Relaxed structures: TiVO4

Biaxial strain was applied to TiVO4 in the (100) plane. Positive strain is tensile. Indices refer to the conventional cell of the ordered crystal (Cmmm). On the tetragonal axes of the simpler crystal in which Ti and V aren't told apart, (100) is of the type {110}. The atoms and the rest of the lattice relaxed, so that the only stress is the imposed one.

TiVO4 (Cmmm), -2.4% biaxial strain in the (100) plane, spin-polarized, relaxed in PBEsol (VASP):
{"group": "Cmmm", "cell": {"a": 6.346, "b": 6.498, "c": 2.808}, "sites": [["O", "4h", 0.1951, 0, 0.5], ["O", "4i", 0, 0.2982, 0], ["Ti", "2c", 0, 0.5, 0.5], ["V", "2a", 0, 0, 0]]}

TiVO4 (Cmmm), -1.2% biaxial strain in the (100) plane, spin-polarized, relaxed in PBEsol (VASP):
{"group": "Cmmm", "cell": {"a": 6.424, "b": 6.469, "c": 2.842}, "sites": [["O", "4h", 0.1943, 0, 0.5], ["O", "4i", 0, 0.2993, 0], ["Ti", "2c", 0, 0.5, 0.5], ["V", "2a", 0, 0, 0]]}

TiVO4 (Cmmm), +1.2% biaxial strain in the (100) plane, spin-polarized, relaxed in PBEsol (VASP):
{"group": "Cmmm", "cell": {"a": 6.413, "b": 6.58, "c": 2.911}, "sites": [["O", "4g", 0.1988, 0.5, 0], ["O", "4j", 0, 0.1926, 0.5], ["Ti", "2c", 0, 0.5, 0.5], ["V", "2a", 0, 0, 0]]}

TiVO4 (Cmmm), +2.4% biaxial strain in the (100) plane, spin-polarized, relaxed in PBEsol (VASP):
{"group": "Cmmm", "cell": {"a": 6.384, "b": 6.658, "c": 2.946}, "sites": [["O", "4g", 0.1979, 0.5, 0], ["O", "4j", 0, 0.1915, 0.5], ["Ti", "2c", 0, 0.5, 0.5], ["V", "2a", 0, 0, 0]]}

TiVO4 (Cmmm), +2.4% biaxial strain in the (100) plane, other dimensions held, spin-polarized, relaxed in PBEsol (VASP):
{"group": "Cmmm", "cell": {"a": 6.441, "b": 6.658, "c": 2.946}, "sites": [["O", "4g", 0.1975, 0.5, 0], ["O", "4j", 0, 0.191, 0.5], ["Ti", "2c", 0, 0.5, 0.5], ["V", "2a", 0, 0, 0]]}
